Relaxed structures: AuCu5

The outermost plane of Cu on both faces of a (10-10) film of AuCu5 was replaced by Ni, Zn or Ag. The film has 18 atoms in its cell. They relaxed, at the in-plane lattice that an earlier step gave it.

A (10-10) film of AuCu5, about 12 Å thick ({11-20} on the underlying hexagonal axes), relaxed in PBEsol:
18
Lattice="4.4985 0 0 0 4.2342 0 0 0 23.4971" pbc="T T F"
Cu 4.463 0 6.659
Cu 3.135 2.117 6.722
Au 2.212 0 7.761
Cu 0.754 2.117 7.891
Cu 4.478 0 9.156
Cu 3.023 2.117 9.24
Cu 2.214 0 10.429
Cu 0.773 2.117 10.417
Au 4.459 0 11.749
Cu 2.918 2.117 11.749
Cu 2.214 0 13.069
Cu 0.773 2.117 13.08
Cu 4.478 0 14.341
Cu 3.023 2.117 14.257
Cu 0.754 2.117 15.606
Au 2.212 0 15.736
Cu 4.463 0 16.838
Cu 3.135 2.117 16.776

A (10-10) film of AuCu5, about 12 Å thick ({11-20} on the underlying hexagonal axes), relaxed in r2SCAN:
18
Lattice="4.4985 0 0 0 4.2342 0 0 0 23.4971" pbc="T T F"
Cu 4.469 0 6.604
Cu 3.139 2.117 6.665
Au 2.217 0 7.717
Cu 0.745 2.117 7.862
Cu 4.483 0 9.132
Cu 3.019 2.117 9.218
Cu 2.217 0 10.41
Cu 0.769 2.117 10.398
Au 4.462 0 11.749
Cu 2.905 2.117 11.749
Cu 2.217 0 13.087
Cu 0.769 2.117 13.099
Cu 3.019 2.117 14.279
Cu 4.483 0 14.365
Cu 0.745 2.117 15.635
Au 2.217 0 15.78
Cu 3.139 2.117 16.832
Cu 4.469 0 16.893

A (10-10) film of AuCu5, about 12 Å thick ({11-20} on the underlying hexagonal axes), with Ni for the outermost Cu, spin-polarized, relaxed in PBEsol:
18
Lattice="4.4985 0 0 0 4.2342 0 0 0 23.179" pbc="T T F"
Ni 4.42 0 6.582
Ni 3.239 2.117 6.719
Au 2.183 0 7.566
Cu 0.81 2.117 7.767
Cu 4.458 0 8.995
Cu 3.01 2.117 9.103
Cu 2.202 0 10.256
Cu 0.749 2.117 10.269
Au 4.449 0 11.59
Cu 2.892 2.117 11.59
Cu 2.202 0 12.923
Cu 0.749 2.117 12.911
Cu 3.01 2.117 14.076
Cu 4.458 0 14.184
Cu 0.81 2.117 15.412
Au 2.183 0 15.613
Ni 3.239 2.117 16.46
Ni 4.42 0 16.597

A (10-10) film of AuCu5, about 12 Å thick ({11-20} on the underlying hexagonal axes), with Ni for the outermost Cu, spin-polarized, relaxed in r2SCAN (doubtful):
18
Lattice="4.4985 0 0 0 4.2342 0 0 0 23.179" pbc="T T F"
Ni 4.426 0 6.483
Ni 3.242 2.117 6.646
Au 2.186 0 7.505
Cu 0.797 2.117 7.751
Cu 4.463 0 8.966
Cu 3.013 2.117 9.077
Cu 2.2 0 10.235
Cu 0.751 2.117 10.254
Au 4.444 0 11.59
Cu 2.881 2.117 11.59
Cu 2.2 0 12.944
Cu 0.751 2.117 12.925
Cu 3.013 2.117 14.102
Cu 4.463 0 14.213
Cu 0.797 2.117 15.428
Au 2.186 0 15.674
Ni 3.242 2.117 16.533
Ni 4.426 0 16.696

A (10-10) film of AuCu5, about 12 Å thick ({11-20} on the underlying hexagonal axes), with Zn for the outermost Cu, relaxed in PBEsol:
18
Lattice="4.4985 0 0 0 4.2342 0 0 0 23.179" pbc="T T F"
Zn 0.041 0 6.359
Zn 3.037 2.117 6.38
Au 2.252 0 7.564
Cu 0.696 2.117 7.7
Cu 0.008 0 8.996
Cu 2.998 2.117 9.059
Cu 0.749 2.117 10.239
Cu 2.258 0 10.257
Au 0.011 0 11.59
Cu 2.902 2.117 11.59
Cu 2.258 0 12.922
Cu 0.749 2.117 12.94
Cu 2.998 2.117 14.12
Cu 0.008 0 14.183
Cu 0.696 2.117 15.479
Au 2.252 0 15.615
Zn 0.041 0 16.82
Zn 3.037 2.117 16.799

A (10-10) film of AuCu5, about 12 Å thick ({11-20} on the underlying hexagonal axes), with Zn for the outermost Cu, relaxed in r2SCAN:
18
Lattice="4.4985 0 0 0 4.2342 0 0 0 23.179" pbc="T T F"
Zn 0.046 0 6.298
Zn 3.043 2.117 6.32
Au 2.256 0 7.514
Cu 0.687 2.117 7.664
Cu 0.011 0 8.974
Cu 2.993 2.117 9.037
Cu 2.263 0 10.238
Cu 0.744 2.117 10.216
Au 0.017 0 11.59
Cu 2.886 2.117 11.59
Cu 2.263 0 12.941
Cu 0.744 2.117 12.963
Cu 2.993 2.117 14.142
Cu 0.011 0 14.205
Cu 0.687 2.117 15.515
Au 2.256 0 15.665
Zn 0.046 0 16.881
Zn 3.043 2.117 16.859

A (10-10) film of AuCu5, about 12 Å thick ({11-20} on the underlying hexagonal axes), with Ag for the outermost Cu, relaxed in PBEsol:
18
Lattice="4.4985 0 0 0 4.2342 0 0 0 23.179" pbc="T T F"
Ag 2.781 2.117 6.034
Ag 0.125 0 6.088
Au 2.304 0 7.679
Cu 0.66 2.117 7.703
Cu 0.04 0 8.983
Cu 3.038 2.117 9.062
Cu 0.791 2.117 10.233
Cu 2.272 0 10.283
Au 0.021 0 11.59
Cu 2.946 2.117 11.59
Cu 2.272 0 12.896
Cu 0.791 2.117 12.946
Cu 3.038 2.117 14.117
Cu 0.04 0 14.196
Au 2.304 0 15.5
Cu 0.66 2.117 15.476
Ag 0.125 0 17.091
Ag 2.781 2.117 17.145

A (10-10) film of AuCu5, about 12 Å thick ({11-20} on the underlying hexagonal axes), with Ag for the outermost Cu, relaxed in r2SCAN:
18
Lattice="4.4985 0 0 0 4.2342 0 0 0 23.179" pbc="T T F"
Ag 2.721 2.117 5.893
Ag 0.142 0 5.978
Au 2.324 0 7.615
Cu 0.652 2.117 7.658
Cu 0.055 0 8.954
Cu 3.036 2.117 9.039
Cu 0.787 2.117 10.203
Cu 2.292 0 10.254
Au 0.043 0 11.59
Cu 2.931 2.117 11.59
Cu 2.292 0 12.925
Cu 0.787 2.117 12.976
Cu 3.036 2.117 14.14
Cu 0.055 0 14.225
Cu 0.652 2.117 15.521
Au 2.324 0 15.564
Ag 0.142 0 17.201
Ag 2.721 2.117 17.286
